Relaxed structures from a DFT study of Sr on Si's site in Si (Fd-3m)

They can include metastable forms and reference structures, such as a clean host or a free molecule. Learned potentials proposed many of the starting structures, and made any amorphous part.

A periodic cell (Si127Sr, charge +1, atomic moments summing to 0.4 μB), relaxed in r2SCAN:
128
Lattice="10.8887 -10.8887 0 10.8887 0 10.8887 0 -10.8887 10.8887" pbc="T T T"
Sr 11.558 -10.205 1.799
Si 7.489 -6.127 2.075
Si 4.772 -3.409 2.074
Si 9.615 -8.255 2.488
Si 2.622 -1.262 2.474
Si 6.115 -7.496 3.425
Si 3.395 -4.775 3.424
Si 11.586 -13.032 3.473
Si 8.742 -10.19 3.475
Si 10.229 -11.548 4.756
Si 12.909 -8.87 4.75
Si 4.764 -6.126 4.777
Si 7.49 -3.4 4.776
Si 7.426 -8.832 4.856
Si 10.194 -6.065 4.855
Si 2.059 -3.461 4.852
Si 4.823 -0.697 4.851
Si 8.847 -12.931 6.099
Si 11.57 -10.209 6.145
Si 3.398 -7.494 6.133
Si 6.127 -4.763 6.139
Si 11.557 -15.692 6.175
Si 14.3 -12.938 6.17
Si 6.086 -10.223 6.178
Si 8.84 -7.479 6.171
Si 10.207 -14.277 7.48
Si 7.501 -11.573 7.482
Si 12.931 -11.569 7.504
Si 4.738 -8.847 7.514
Si 10.209 -8.848 7.504
Si 15.638 -8.845 7.48
Si 2.045 -6.151 7.512
Si 7.476 -6.114 7.52
Si 12.934 -6.142 7.481
Si 4.776 -3.414 7.518
Si 10.208 -3.376 7.515
Si 7.513 -0.683 7.512
Si 11.57 -18.409 8.849
Si 8.835 -15.637 8.831
Si 6.142 -12.947 8.833
Si 14.292 -15.669 8.867
Si 11.566 -12.931 8.857
Si 17.031 -12.929 8.868
Si 3.37 -10.21 8.852
Si 8.848 -10.214 8.858
Si 14.293 -10.204 8.858
Si 6.109 -7.487 8.868
Si 11.574 -7.487 8.858
Si 8.85 -4.748 8.869
Si 10.235 -16.981 10.162
Si 7.486 -14.296 10.218
Si 12.932 -14.293 10.209
Si 10.209 -11.57 10.215
Si 15.656 -11.569 10.21
Si 4.798 -11.547 10.164
Si 1.935 -8.954 10.197
Si 18.343 -8.869 10.163
Si 7.486 -8.847 10.21
Si 12.932 -8.847 10.215
Si 4.744 -6.146 10.238
Si 10.21 -6.123 10.211
Si 15.657 -6.123 10.218
Si 7.508 -3.382 10.238
Si 12.912 -3.437 10.165
Si 10.304 -0.586 10.184
Si 8.781 -18.306 11.435
Si 3.479 -13.005 11.439
Si 14.223 -18.444 11.524
Si 19.803 -12.864 11.53
Si 6.129 -15.656 11.591
Si 17.014 -15.653 11.567
Si 11.562 -15.645 11.571
Si 8.847 -12.933 11.575
Si 14.292 -12.93 11.57
Si 6.135 -10.218 11.571
Si 11.57 -10.209 11.575
Si 17.007 -10.2 11.571
Si 8.848 -7.487 11.57
Si 14.294 -7.485 11.575
Si 11.58 -4.772 11.571
Si 12.927 -17.023 12.899
Si 10.208 -14.287 12.935
Si 15.655 -14.293 12.922
Si 7.493 -11.572 12.935
Si 12.933 -11.571 12.928
Si 18.384 -11.563 12.903
Si 4.756 -8.852 12.899
Si 10.209 -8.846 12.928
Si 15.649 -8.845 12.935
Si 7.486 -6.124 12.922
Si 12.934 -6.129 12.935
Si 10.215 -3.394 12.902
Si 17.007 -18.384 14.278
Si 14.284 -15.661 14.278
Si 8.858 -15.642 14.313
Si 19.744 -15.646 14.278
Si 6.137 -12.922 14.312
Si 11.571 -12.929 14.293
Si 17.021 -12.923 14.279
Si 8.851 -10.208 14.292
Si 14.29 -10.209 14.293
Si 11.571 -7.489 14.293
Si 14.395 -21.116 14.356
Si 11.552 -18.271 14.36
Si 15.654 -17.014 15.629
Si 12.929 -14.297 15.643
Si 18.375 -14.293 15.63
Si 15.659 -11.567 15.645
Si 7.482 -8.851 15.643
Si 10.212 -6.12 15.643
Si 10.212 -11.568 15.65
Si 12.931 -8.849 15.65
Si 14.291 -18.377 16.984
Si 19.731 -18.369 16.992
Si 17.014 -15.654 17.001
Si 8.857 -12.923 17.021
Si 14.299 -12.937 16.992
Si 11.571 -10.209 17.01
Si 17.053 -21.083 17.064
Si 11.585 -15.613 17.067
Si 12.944 -11.577 18.35
Si 10.202 -8.836 18.349
Si 18.375 -17.013 18.358
Si 15.654 -14.294 18.358
Si 19.769 -21.091 19.734
Si 16.998 -18.361 19.718
Si 14.307 -15.672 19.719
Si 11.58 -12.898 19.737

A periodic cell (Si127Sr, charge -2), relaxed in r2SCAN:
128
Lattice="10.8887 -10.8887 0 10.8887 0 10.8887 0 -10.8887 10.8887" pbc="T T T"
Sr 11.569 -10.209 1.732
Si 7.5 -6.145 1.99
Si 4.747 -3.391 1.99
Si 9.505 -8.145 2.725
Si 2.745 -1.384 2.724
Si 11.527 -13.009 3.445
Si 8.769 -10.253 3.442
Si 6.135 -7.488 3.372
Si 3.399 -4.753 3.37
Si 4.761 -6.126 4.726
Si 7.482 -3.405 4.727
Si 10.197 -11.582 4.77
Si 7.453 -8.856 4.773
Si 12.94 -8.837 4.77
Si 10.212 -6.095 4.772
Si 2.032 -3.438 4.775
Si 4.793 -0.677 4.773
Si 11.576 -15.689 6.143
Si 8.837 -12.941 6.126
Si 14.287 -12.932 6.099
Si 6.088 -10.199 6.143
Si 11.568 -10.209 6.125
Si 3.406 -7.482 6.104
Si 8.845 -7.487 6.098
Si 6.122 -4.766 6.1
Si 10.207 -14.309 7.476
Si 7.468 -11.57 7.475
Si 12.937 -11.581 7.479
Si 15.667 -8.85 7.476
Si 4.734 -8.85 7.49
Si 10.195 -8.84 7.478
Si 2.039 -6.154 7.488
Si 7.487 -6.13 7.469
Si 12.927 -6.11 7.476
Si 4.758 -3.401 7.469
Si 10.207 -3.378 7.489
Si 7.51 -0.681 7.488
Si 8.847 -15.659 8.841
Si 14.293 -15.661 8.828
Si 6.119 -12.93 8.841
Si 11.563 -12.937 8.835
Si 17.018 -12.936 8.828
Si 8.84 -10.214 8.835
Si 14.293 -10.205 8.834
Si 6.116 -7.483 8.828
Si 11.571 -7.484 8.834
Si 8.841 -4.76 8.828
Si 11.62 -18.418 8.854
Si 3.357 -10.158 8.855
Si 10.237 -17.034 10.163
Si 7.471 -14.307 10.195
Si 12.929 -14.302 10.194
Si 10.2 -11.577 10.2
Si 15.658 -11.571 10.194
Si 4.744 -11.542 10.163
Si 18.39 -8.879 10.164
Si 7.475 -8.848 10.194
Si 12.933 -8.844 10.2
Si 4.781 -6.108 10.2
Si 10.206 -6.12 10.194
Si 15.664 -6.113 10.196
Si 7.466 -3.423 10.199
Si 12.899 -3.388 10.164
Si 1.98 -8.907 10.269
Si 10.264 -0.622 10.267
Si 8.84 -18.371 11.49
Si 14.286 -18.379 11.48
Si 3.408 -12.939 11.49
Si 19.737 -12.928 11.48
Si 6.124 -15.655 11.568
Si 11.562 -15.663 11.556
Si 17.012 -15.653 11.568
Si 8.835 -12.942 11.553
Si 14.288 -12.931 11.553
Si 6.113 -10.214 11.556
Si 11.566 -10.211 11.556
Si 17.021 -10.207 11.556
Si 8.845 -7.489 11.553
Si 14.299 -7.478 11.553
Si 11.57 -4.756 11.556
Si 12.962 -17.021 12.886
Si 10.206 -14.292 12.917
Si 15.647 -14.29 12.925
Si 7.486 -11.571 12.916
Si 12.93 -11.572 12.921
Si 18.38 -11.605 12.887
Si 4.756 -8.816 12.888
Si 10.205 -8.848 12.921
Si 15.649 -8.849 12.916
Si 7.488 -6.13 12.925
Si 12.928 -6.129 12.916
Si 10.174 -3.397 12.888
Si 14.368 -21.055 14.334
Si 17.013 -18.382 14.278
Si 11.612 -18.298 14.331
Si 8.843 -15.667 14.259
Si 14.283 -15.653 14.278
Si 19.74 -15.654 14.278
Si 6.11 -12.932 14.258
Si 11.566 -12.934 14.281
Si 17.012 -12.926 14.278
Si 8.843 -10.211 14.281
Si 14.292 -10.209 14.281
Si 11.568 -7.485 14.282
Si 15.651 -17.015 15.635
Si 12.926 -14.292 15.649
Si 18.373 -14.293 15.636
Si 10.207 -11.57 15.644
Si 15.65 -11.57 15.65
Si 12.926 -8.851 15.644
Si 7.486 -8.85 15.649
Si 10.208 -6.128 15.65
Si 17.046 -21.108 17.03
Si 14.299 -18.367 17.016
Si 19.742 -18.384 17.006
Si 17.012 -15.655 17.002
Si 11.556 -15.62 17.03
Si 8.838 -12.938 16.992
Si 14.281 -12.924 17.005
Si 11.567 -10.21 17.012
Si 18.377 -17.019 18.361
Si 15.648 -14.289 18.361
Si 12.925 -11.568 18.382
Si 10.21 -8.852 18.382
Si 19.774 -21.15 19.742
Si 17.016 -18.377 19.729
Si 14.288 -15.649 19.729
Si 11.515 -12.89 19.743

A periodic cell (Si127Sr), relaxed in r2SCAN:
128
Lattice="10.8887 -10.8887 0 10.8887 0 10.8887 0 -10.8887 10.8887" pbc="T T T"
Sr 11.568 -10.2 1.718
Si 7.491 -6.128 2.05
Si 4.764 -3.402 2.051
Si 9.605 -8.243 2.534
Si 2.641 -1.278 2.525
Si 6.125 -7.489 3.412
Si 3.4 -4.764 3.412
Si 11.572 -13.022 3.459
Si 8.757 -10.209 3.461
Si 10.225 -11.556 4.766
Si 12.918 -8.862 4.767
Si 7.436 -8.843 4.833
Si 4.765 -6.125 4.77
Si 10.205 -6.073 4.833
Si 2.047 -3.454 4.833
Si 7.489 -3.401 4.77
Si 4.816 -0.686 4.833
Si 8.846 -12.933 6.109
Si 14.298 -12.935 6.147
Si 11.57 -10.208 6.149
Si 3.406 -7.484 6.136
Si 8.843 -7.48 6.147
Si 6.127 -4.763 6.132
Si 11.566 -15.688 6.173
Si 6.089 -10.212 6.173
Si 10.207 -14.285 7.487
Si 7.495 -11.571 7.485
Si 12.937 -11.574 7.504
Si 4.744 -8.847 7.516
Si 10.205 -8.842 7.504
Si 15.647 -8.846 7.487
Si 2.043 -6.146 7.515
Si 7.483 -6.12 7.508
Si 12.933 -6.133 7.486
Si 4.769 -3.407 7.508
Si 10.21 -3.381 7.518
Si 7.509 -0.68 7.516
Si 8.841 -15.642 8.843
Si 6.138 -12.936 8.842
Si 11.608 -18.409 8.871
Si 14.297 -15.663 8.861
Si 11.566 -12.932 8.857
Si 17.026 -12.934 8.861
Si 3.368 -10.172 8.873
Si 8.847 -10.212 8.857
Si 14.294 -10.204 8.858
Si 6.115 -7.481 8.861
Si 11.575 -7.484 8.858
Si 8.844 -4.753 8.861
Si 10.241 -16.995 10.172
Si 7.484 -14.295 10.221
Si 12.935 -14.293 10.214
Si 10.21 -11.569 10.221
Si 15.656 -11.573 10.214
Si 4.785 -11.538 10.172
Si 18.358 -8.879 10.173
Si 7.486 -8.844 10.214
Si 12.931 -8.848 10.221
Si 4.772 -6.118 10.237
Si 10.205 -6.123 10.214
Si 15.657 -6.122 10.221
Si 7.48 -3.409 10.237
Si 12.901 -3.422 10.174
Si 1.99 -8.899 10.261
Si 10.261 -0.627 10.264
Si 14.273 -18.394 11.522
Si 8.794 -18.32 11.451
Si 3.462 -12.988 11.452
Si 19.756 -12.911 11.523
Si 6.127 -15.652 11.586
Si 17.014 -15.652 11.584
Si 11.565 -15.645 11.575
Si 8.847 -12.932 11.577
Si 14.291 -12.929 11.576
Si 6.134 -10.213 11.575
Si 11.571 -10.208 11.584
Si 17.007 -10.203 11.575
Si 8.85 -7.487 11.576
Si 14.295 -7.484 11.578
Si 11.575 -4.772 11.575
Si 12.946 -17.012 12.908
Si 10.209 -14.286 12.942
Si 15.651 -14.29 12.939
Si 7.493 -11.57 12.941
Si 12.933 -11.572 12.943
Si 18.373 -11.584 12.908
Si 4.767 -8.832 12.908
Si 10.208 -8.846 12.943
Si 15.649 -8.847 12.942
Si 7.489 -6.127 12.939
Si 12.932 -6.13 12.942
Si 10.194 -3.405 12.908
Si 14.385 -21.097 14.349
Si 17.019 -18.385 14.296
Si 8.852 -15.651 14.3
Si 19.747 -15.657 14.296
Si 14.283 -15.648 14.297
Si 6.128 -12.926 14.3
Si 11.569 -12.928 14.305
Si 17.01 -12.92 14.296
Si 8.85 -10.209 14.304
Si 14.291 -10.207 14.304
Si 11.573 -7.488 14.304
Si 11.57 -18.282 14.35
Si 15.657 -17.011 15.642
Si 18.372 -14.295 15.641
Si 12.929 -14.288 15.67
Si 10.21 -11.569 15.668
Si 15.649 -11.567 15.67
Si 7.491 -8.85 15.669
Si 12.932 -8.847 15.668
Si 10.212 -6.129 15.669
Si 14.296 -18.372 16.999
Si 19.746 -18.383 17.028
Si 17.015 -15.653 17.014
Si 8.848 -12.931 17.025
Si 14.284 -12.922 17.029
Si 11.571 -10.208 17.029
Si 17.05 -21.093 17.062
Si 11.574 -15.616 17.063
Si 18.376 -17.015 18.374
Si 15.653 -14.291 18.374
Si 12.927 -11.565 18.4
Si 10.215 -8.852 18.4
Si 17.004 -18.369 19.732
Si 14.298 -15.664 19.731
Si 19.773 -21.134 19.761
Si 11.534 -12.893 19.763

A periodic cell (Si127Sr, charge +2), relaxed in r2SCAN:
128
Lattice="10.8887 -10.8887 0 10.8887 0 10.8887 0 -10.8887 10.8887" pbc="T T T"
Sr 11.574 -10.22 1.762
Si 7.465 -6.101 2.072
Si 4.784 -3.42 2.074
Si 9.627 -8.263 2.504
Si 2.639 -1.275 2.516
Si 6.113 -7.485 3.42
Si 3.402 -4.775 3.422
Si 11.586 -13.028 3.483
Si 8.753 -10.193 3.481
Si 10.233 -11.545 4.775
Si 12.907 -8.871 4.775
Si 4.764 -6.124 4.788
Si 10.18 -6.066 4.849
Si 7.489 -3.399 4.787
Si 7.429 -8.817 4.852
Si 2.069 -3.462 4.854
Si 4.824 -0.706 4.852
Si 8.847 -12.931 6.106
Si 3.395 -7.493 6.137
Si 6.127 -4.762 6.148
Si 11.552 -15.69 6.169
Si 14.305 -12.941 6.175
Si 6.088 -10.225 6.167
Si 11.57 -10.208 6.168
Si 8.837 -7.473 6.176
Si 10.208 -14.279 7.486
Si 7.5 -11.569 7.484
Si 12.937 -11.574 7.516
Si 4.749 -8.841 7.507
Si 10.204 -8.84 7.517
Si 15.641 -8.846 7.485
Si 2.046 -6.14 7.509
Si 7.474 -6.111 7.53
Si 12.931 -6.137 7.484
Si 4.778 -3.414 7.529
Si 10.205 -3.387 7.506
Si 7.502 -0.682 7.508
Si 11.545 -18.389 8.839
Si 8.833 -15.637 8.83
Si 6.141 -12.943 8.829
Si 3.388 -10.232 8.837
Si 14.285 -15.667 8.875
Si 11.563 -12.931 8.861
Si 17.03 -12.922 8.875
Si 8.847 -10.215 8.861
Si 14.294 -10.2 8.861
Si 6.111 -7.493 8.875
Si 11.578 -7.484 8.861
Si 8.856 -4.747 8.875
Si 1.984 -8.903 10.13
Si 10.265 -0.622 10.129
Si 10.221 -16.976 10.181
Si 7.485 -14.291 10.213
Si 12.931 -14.286 10.218
Si 4.801 -11.555 10.18
Si 10.209 -11.569 10.223
Si 15.65 -11.568 10.218
Si 18.339 -8.858 10.181
Si 7.491 -8.847 10.218
Si 12.932 -8.845 10.223
Si 4.742 -6.146 10.233
Si 10.21 -6.127 10.218
Si 15.654 -6.122 10.213
Si 7.508 -3.38 10.233
Si 12.918 -3.438 10.18
Si 8.768 -18.294 11.464
Si 3.482 -13.008 11.461
Si 14.222 -18.445 11.565
Si 17.014 -15.652 11.588
Si 6.124 -15.649 11.571
Si 11.559 -15.637 11.573
Si 8.845 -12.933 11.574
Si 14.289 -12.925 11.576
Si 19.808 -12.858 11.565
Si 6.141 -10.218 11.573
Si 11.57 -10.207 11.578
Si 17 -10.195 11.573
Si 8.853 -7.489 11.576
Si 14.296 -7.481 11.574
Si 11.582 -4.778 11.573
Si 12.917 -17.012 12.915
Si 10.205 -14.283 12.94
Si 15.649 -14.286 12.93
Si 7.495 -11.573 12.94
Si 12.93 -11.567 12.936
Si 18.376 -11.553 12.914
Si 4.766 -8.861 12.915
Si 10.211 -8.847 12.937
Si 15.647 -8.841 12.941
Si 7.492 -6.128 12.93
Si 12.937 -6.131 12.941
Si 10.225 -3.401 12.915
Si 17.009 -18.379 14.282
Si 14.288 -15.657 14.281
Si 8.85 -15.637 14.308
Si 19.743 -15.645 14.282
Si 6.14 -12.926 14.309
Si 11.57 -12.927 14.294
Si 17.021 -12.925 14.281
Si 8.851 -10.207 14.294
Si 14.291 -10.206 14.294
Si 11.572 -7.486 14.294
Si 14.39 -21.11 14.371
Si 11.557 -18.279 14.369
Si 15.651 -17.015 15.634
Si 12.93 -14.296 15.643
Si 18.377 -14.289 15.635
Si 15.658 -11.567 15.643
Si 7.482 -8.848 15.644
Si 10.211 -6.12 15.644
Si 10.21 -11.568 15.652
Si 12.931 -8.847 15.651
Si 14.293 -18.374 16.994
Si 19.724 -18.361 16.988
Si 17.014 -15.653 16.997
Si 8.857 -12.92 17.025
Si 14.305 -12.943 16.987
Si 11.57 -10.207 17.006
Si 17.052 -21.079 17.057
Si 11.587 -15.615 17.054
Si 12.945 -11.583 18.336
Si 10.195 -8.832 18.337
Si 18.372 -17.009 18.36
Si 15.658 -14.295 18.36
Si 19.752 -21.071 19.727
Si 17 -18.359 19.718
Si 14.306 -15.666 19.717
Si 11.594 -12.914 19.726

A periodic cell (Si127Sr, charge -1, atomic moments summing to 0.4 μB), relaxed in r2SCAN:
128
Lattice="10.8887 -10.8887 0 10.8887 0 10.8887 0 -10.8887 10.8887" pbc="T T T"
Sr 11.573 -10.208 1.72
Si 7.498 -6.138 2.02
Si 4.751 -3.391 2.021
Si 9.559 -8.197 2.621
Si 2.694 -1.332 2.623
Si 6.13 -7.489 3.391
Si 3.398 -4.759 3.39
Si 11.55 -13.016 3.456
Si 8.762 -10.229 3.455
Si 4.764 -6.124 4.745
Si 7.484 -3.403 4.746
Si 10.211 -11.568 4.766
Si 7.44 -8.851 4.805
Si 12.93 -8.848 4.766
Si 10.211 -6.077 4.805
Si 2.037 -3.45 4.807
Si 4.812 -0.677 4.806
Si 8.842 -12.936 6.119
Si 14.294 -12.933 6.12
Si 11.57 -10.208 6.136
Si 3.406 -7.482 6.114
Si 8.844 -7.482 6.119
Si 6.124 -4.764 6.114
Si 11.57 -15.689 6.16
Si 6.088 -10.206 6.16
Si 10.207 -14.297 7.482
Si 7.481 -11.57 7.481
Si 12.938 -11.577 7.489
Si 4.739 -8.844 7.499
Si 10.2 -8.839 7.488
Si 15.659 -8.846 7.482
Si 2.044 -6.15 7.498
Si 7.485 -6.123 7.485
Si 12.931 -6.119 7.482
Si 4.765 -3.403 7.486
Si 10.206 -3.378 7.499
Si 7.511 -0.682 7.498
Si 8.843 -15.651 8.842
Si 14.295 -15.66 8.841
Si 6.127 -12.933 8.842
Si 11.565 -12.933 8.846
Si 17.021 -12.933 8.842
Si 8.845 -10.212 8.845
Si 14.293 -10.203 8.845
Si 6.117 -7.482 8.842
Si 11.574 -7.484 8.845
Si 8.844 -4.757 8.843
Si 11.619 -18.414 8.857
Si 3.361 -10.159 8.858
Si 10.242 -17.016 10.162
Si 7.477 -14.301 10.208
Si 12.932 -14.297 10.202
Si 10.205 -11.572 10.21
Si 15.658 -11.569 10.203
Si 4.761 -11.536 10.162
Si 18.377 -8.88 10.163
Si 7.48 -8.846 10.203
Si 12.934 -8.844 10.211
Si 4.78 -6.109 10.213
Si 10.208 -6.12 10.203
Si 15.663 -6.114 10.209
Si 7.47 -3.419 10.213
Si 12.897 -3.4 10.163
Si 1.987 -8.9 10.267
Si 10.262 -0.625 10.265
Si 14.284 -18.381 11.496
Si 8.817 -18.344 11.465
Si 3.434 -12.961 11.466
Si 19.743 -12.923 11.495
Si 6.125 -15.652 11.584
Si 11.563 -15.656 11.563
Si 17.014 -15.652 11.575
Si 8.84 -12.937 11.565
Si 14.289 -12.928 11.562
Si 6.12 -10.214 11.563
Si 11.569 -10.208 11.568
Si 17.017 -10.203 11.564
Si 8.849 -7.488 11.562
Si 14.299 -7.478 11.565
Si 11.574 -4.759 11.564
Si 12.954 -17.018 12.894
Si 10.209 -14.289 12.926
Si 15.649 -14.288 12.928
Si 7.489 -11.568 12.926
Si 12.931 -11.57 12.93
Si 18.38 -11.593 12.895
Si 4.759 -8.824 12.896
Si 10.207 -8.846 12.93
Si 15.65 -8.848 12.927
Si 7.489 -6.128 12.928
Si 12.929 -6.128 12.926
Si 10.185 -3.396 12.896
Si 14.379 -21.077 14.345
Si 17.014 -18.381 14.284
Si 11.591 -18.287 14.344
Si 8.849 -15.656 14.278
Si 14.284 -15.651 14.284
Si 19.743 -15.653 14.283
Si 6.12 -12.927 14.278
Si 11.568 -12.93 14.29
Si 17.013 -12.923 14.283
Si 8.847 -10.209 14.291
Si 14.292 -10.207 14.291
Si 11.57 -7.485 14.291
Si 15.653 -17.013 15.637
Si 18.375 -14.292 15.636
Si 12.929 -14.289 15.655
Si 10.211 -11.567 15.653
Si 15.652 -11.568 15.656
Si 7.488 -8.848 15.655
Si 12.928 -8.849 15.653
Si 10.21 -6.125 15.656
Si 17.051 -21.097 17.047
Si 14.298 -18.368 17.009
Si 19.744 -18.381 17.012
Si 17.014 -15.652 17.004
Si 11.567 -15.615 17.047
Si 8.844 -12.933 17.003
Si 14.284 -12.923 17.013
Si 11.569 -10.208 17.02
Si 18.377 -17.015 18.364
Si 15.651 -14.289 18.364
Si 12.928 -11.566 18.388
Si 10.211 -8.849 18.388
Si 19.775 -21.145 19.746
Si 17.012 -18.37 19.731
Si 14.295 -15.653 19.73
Si 11.521 -12.89 19.747

A periodic cell (Si127Sr, charge +1, atomic moments summing to 0.5 μB), relaxed in r2SCAN:
128
Lattice="10.8887 -10.8887 0 10.8887 0 10.8887 0 -10.8887 10.8887" pbc="T T T"
Sr 11.579 -10.219 1.695
Si 7.47 -6.109 2.043
Si 4.776 -3.415 2.043
Si 9.626 -8.261 2.53
Si 2.645 -1.28 2.542
Si 6.119 -7.486 3.406
Si 3.401 -4.769 3.407
Si 11.569 -13.025 3.47
Si 8.758 -10.212 3.468
Si 10.227 -11.554 4.771
Si 12.917 -8.864 4.772
Si 7.436 -8.83 4.831
Si 4.764 -6.124 4.772
Si 10.192 -6.074 4.831
Si 2.055 -3.457 4.834
Si 7.486 -3.403 4.771
Si 4.819 -0.694 4.834
Si 8.845 -12.935 6.107
Si 3.4 -7.488 6.131
Si 6.126 -4.764 6.135
Si 11.563 -15.687 6.166
Si 14.298 -12.937 6.154
Si 6.092 -10.215 6.162
Si 11.571 -10.208 6.15
Si 8.842 -7.481 6.157
Si 10.212 -14.282 7.484
Si 7.498 -11.567 7.482
Si 12.934 -11.572 7.504
Si 15.643 -8.85 7.484
Si 4.75 -8.843 7.506
Si 10.208 -8.845 7.505
Si 2.044 -6.141 7.508
Si 7.479 -6.119 7.511
Si 12.928 -6.136 7.482
Si 4.771 -3.411 7.51
Si 10.203 -3.389 7.508
Si 7.502 -0.686 7.509
Si 11.572 -18.393 8.847
Si 8.84 -15.641 8.833
Si 6.138 -12.937 8.831
Si 3.386 -10.207 8.846
Si 14.292 -15.664 8.864
Si 11.569 -12.932 8.856
Si 17.024 -12.933 8.864
Si 8.847 -10.21 8.855
Si 14.293 -10.208 8.857
Si 6.114 -7.486 8.864
Si 11.572 -7.485 8.856
Si 8.846 -4.755 8.865
Si 10.23 -16.988 10.179
Si 7.487 -14.291 10.21
Si 12.933 -14.293 10.213
Si 10.21 -11.569 10.213
Si 15.654 -11.572 10.214
Si 4.792 -11.548 10.176
Si 2.009 -8.883 10.17
Si 18.35 -8.868 10.179
Si 7.486 -8.846 10.213
Si 12.931 -8.848 10.214
Si 4.757 -6.133 10.232
Si 10.207 -6.126 10.214
Si 15.651 -6.126 10.21
Si 7.495 -3.394 10.232
Si 12.91 -3.43 10.177
Si 10.248 -0.644 10.169
Si 14.251 -18.415 11.541
Si 8.783 -18.309 11.466
Si 3.469 -12.995 11.46
Si 19.779 -12.888 11.54
Si 6.124 -15.651 11.564
Si 17.015 -15.652 11.576
Si 11.564 -15.643 11.572
Si 8.848 -12.93 11.57
Si 14.291 -12.93 11.573
Si 6.136 -10.215 11.572
Si 11.57 -10.209 11.573
Si 17.004 -10.203 11.572
Si 8.848 -7.488 11.572
Si 14.293 -7.486 11.571
Si 11.576 -4.775 11.571
Si 12.935 -17.011 12.908
Si 10.208 -14.285 12.936
Si 15.653 -14.291 12.931
Si 7.494 -11.571 12.936
Si 12.931 -11.569 12.932
Si 18.373 -11.574 12.909
Si 4.767 -8.843 12.908
Si 10.209 -8.847 12.932
Si 15.647 -8.846 12.936
Si 7.487 -6.126 12.93
Si 12.933 -6.131 12.936
Si 10.206 -3.404 12.908
Si 17.016 -18.382 14.288
Si 14.285 -15.652 14.289
Si 19.744 -15.654 14.288
Si 8.848 -15.646 14.293
Si 6.13 -12.928 14.294
Si 11.569 -12.926 14.294
Si 17.014 -12.924 14.289
Si 8.851 -10.209 14.294
Si 14.289 -10.207 14.295
Si 11.571 -7.489 14.295
Si 14.389 -21.093 14.36
Si 11.576 -18.284 14.358
Si 15.656 -17.012 15.637
Si 18.373 -14.295 15.638
Si 12.926 -14.292 15.654
Si 10.209 -11.569 15.656
Si 15.653 -11.565 15.654
Si 7.487 -8.852 15.655
Si 12.931 -8.848 15.657
Si 10.213 -6.126 15.655
Si 14.297 -18.372 16.997
Si 19.737 -18.376 17.005
Si 17.014 -15.653 17.007
Si 8.85 -12.928 17.019
Si 14.291 -12.931 17.004
Si 11.57 -10.209 17.013
Si 17.05 -21.091 17.056
Si 11.575 -15.618 17.053
Si 18.377 -17.015 18.365
Si 15.653 -14.29 18.364
Si 12.934 -11.572 18.365
Si 10.207 -8.845 18.366
Si 19.753 -21.1 19.735
Si 17.003 -18.367 19.722
Si 14.299 -15.664 19.719
Si 11.569 -12.915 19.733

A periodic cell (Si53Sr, charge -2), relaxed in r2SCAN:
54
Lattice="8.1665 -8.1665 0 8.1665 0 8.1665 0 -8.1665 8.1665" pbc="T T T"
Sr 9.217 -7.911 1.583
Si 7.291 -5.942 1.992
Si 4.666 -3.347 2.018
Si 2.881 -1.53 2.9
Si 6.087 -7.419 3.352
Si 3.39 -4.775 3.417
Si 8.81 -10.298 3.518
Si 7.444 -8.804 4.719
Si 10.132 -6.098 4.727
Si 4.728 -6.161 4.757
Si 2.028 -3.472 4.843
Si 7.486 -3.393 4.758
Si 4.783 -0.704 4.826
Si 6.075 -10.18 6.082
Si 8.813 -7.481 6.123
Si 3.33 -7.434 6.118
Si 6.086 -4.758 6.106
Si 8.823 -12.984 6.171
Si 11.565 -10.239 6.176
Si 7.431 -11.56 7.436
Si 4.707 -8.81 7.437
Si 12.892 -6.105 7.43
Si 10.14 -3.38 7.435
Si 10.181 -8.851 7.48
Si 1.892 -6.244 7.511
Si 7.444 -6.115 7.476
Si 4.754 -3.425 7.537
Si 7.577 -0.573 7.494
Si 11.482 -12.994 8.755
Si 5.99 -12.838 8.797
Si 3.332 -10.174 8.785
Si 8.796 -10.218 8.825
Si 14.327 -10.153 8.753
Si 6.082 -7.497 8.843
Si 11.548 -7.468 8.822
Si 8.827 -4.755 8.841
Si 10.173 -11.598 10.153
Si 7.445 -8.864 10.206
Si 12.938 -8.836 10.151
Si 4.7 -6.128 10.178
Si 10.189 -6.122 10.202
Si 7.464 -3.368 10.177
Si 8.757 -12.909 11.524
Si 14.259 -12.927 11.538
Si 11.527 -10.189 11.495
Si 6.09 -10.233 11.582
Si 8.811 -7.486 11.562
Si 11.614 -15.63 11.682
Si 12.883 -11.547 12.871
Si 10.186 -8.852 12.908
Si 7.443 -6.119 12.917
Si 14.302 -15.671 14.332
Si 11.515 -12.905 14.25
Si 8.77 -10.172 14.278
